Relaxed structures: Y3ZrO

One point defect at a time was put into Y3ZrO: O vacancy; Zr vacancy; Y interstitial. The perfect cell has 40 atoms. Its lattice was held, and the atoms relaxed.

A neutral O vacancy in Y3ZrO (Pm-3m), 40-atom cell, relaxed in r2SCAN:
{"group": "Pm-3m", "cell": {"a": 9.69}, "sites": [["O", "1b", 0.5, 0.5, 0.5], ["O", "3c", 0, 0.5, 0.5], ["O", "3d", 0, 0, 0.5], ["Y", "6e", 0, 0, 0.2616], ["Y", "6f", 0.2501, 0.5, 0.5], ["Y", "12h", 0, 0.2508, 0.5], ["Zr", "8g", 0.246, 0.246, 0.246]]}

A neutral O vacancy in Y3ZrO (Pm-3m), 40-atom cell, relaxed in PBEsol:
{"group": "Pm-3m", "cell": {"a": 9.551}, "sites": [["O", "1b", 0.5, 0.5, 0.5], ["O", "3c", 0, 0.5, 0.5], ["O", "3d", 0, 0, 0.5], ["Y", "6e", 0, 0, 0.2583], ["Y", "6f", 0.25, 0.5, 0.5], ["Y", "12h", 0, 0.2505, 0.5], ["Zr", "8g", 0.247, 0.247, 0.247]]}

A neutral Zr vacancy in Y3ZrO (Pm-3m), 40-atom cell, relaxed in r2SCAN:
{"group": "Pm-3m", "cell": {"a": 9.69}, "sites": [["O", "8g", 0.2458, 0.2458, 0.2458], ["Y", "12i", 0, 0.2535, 0.2535], ["Y", "12j", 0.2501, 0.2501, 0.5], ["Zr", "1b", 0.5, 0.5, 0.5], ["Zr", "3c", 0, 0.5, 0.5], ["Zr", "3d", 0, 0, 0.5]]}

A neutral Zr vacancy in Y3ZrO (Pm-3m), 40-atom cell, relaxed in PBEsol:
{"group": "Pm-3m", "cell": {"a": 9.551}, "sites": [["O", "8g", 0.2468, 0.2468, 0.2468], ["Y", "12i", 0, 0.2535, 0.2535], ["Y", "12j", 0.2503, 0.2503, 0.5], ["Zr", "1b", 0.5, 0.5, 0.5], ["Zr", "3c", 0, 0.5, 0.5], ["Zr", "3d", 0, 0, 0.5]]}

A neutral Y interstitial in Y3ZrO (Pm-3m), 40-atom cell, relaxed in r2SCAN:
{"group": "P4mm", "cell": {"a": 9.69, "c": 9.69}, "sites": [["O", "4d", 0.2424, 0.2424, 0.7502], ["O", "4d", 0.2475, 0.2475, 0.2541], ["Y", "1b", 0.5, 0.5, 0.0605], ["Y", "4d", 0.238, 0.238, 0.5019], ["Y", "4d", 0.2593, 0.2593, 0.0021], ["Y", "4e", 0, 0.2431, 0.7638], ["Y", "4e", 0, 0.2482, 0.2444], ["Y", "4f", 0.2242, 0.5, 0.7386], ["Y", "4f", 0.2367, 0.5, 0.2746], ["Zr", "1a", 0, 0, 0.0053], ["Zr", "1a", 0, 0, 0.4982], ["Zr", "1b", 0.5, 0.5, 0.4954], ["Zr", "1b", 0.5, 0.5, 0.8038], ["Zr", "2c", 0, 0.5, 0.0056], ["Zr", "2c", 0, 0.5, 0.5031]]}

A neutral Y interstitial in Y3ZrO (Pm-3m), 40-atom cell, relaxed in PBEsol:
{"group": "P4mm", "cell": {"a": 9.551, "c": 9.551}, "sites": [["O", "4d", 0.2438, 0.2438, 0.7505], ["O", "4d", 0.2475, 0.2475, 0.254], ["Y", "1b", 0.5, 0.5, 0.0661], ["Y", "4d", 0.2398, 0.2398, 0.5023], ["Y", "4d", 0.2588, 0.2588, 0.0021], ["Y", "4e", 0, 0.2429, 0.7628], ["Y", "4e", 0, 0.248, 0.2454], ["Y", "4f", 0.2231, 0.5, 0.7392], ["Y", "4f", 0.2374, 0.5, 0.2723], ["Zr", "1a", 0, 0, 0.0048], ["Zr", "1a", 0, 0, 0.4995], ["Zr", "1b", 0.5, 0.5, 0.4938], ["Zr", "1b", 0.5, 0.5, 0.8053], ["Zr", "2c", 0, 0.5, 0.0053], ["Zr", "2c", 0, 0.5, 0.5028]]}
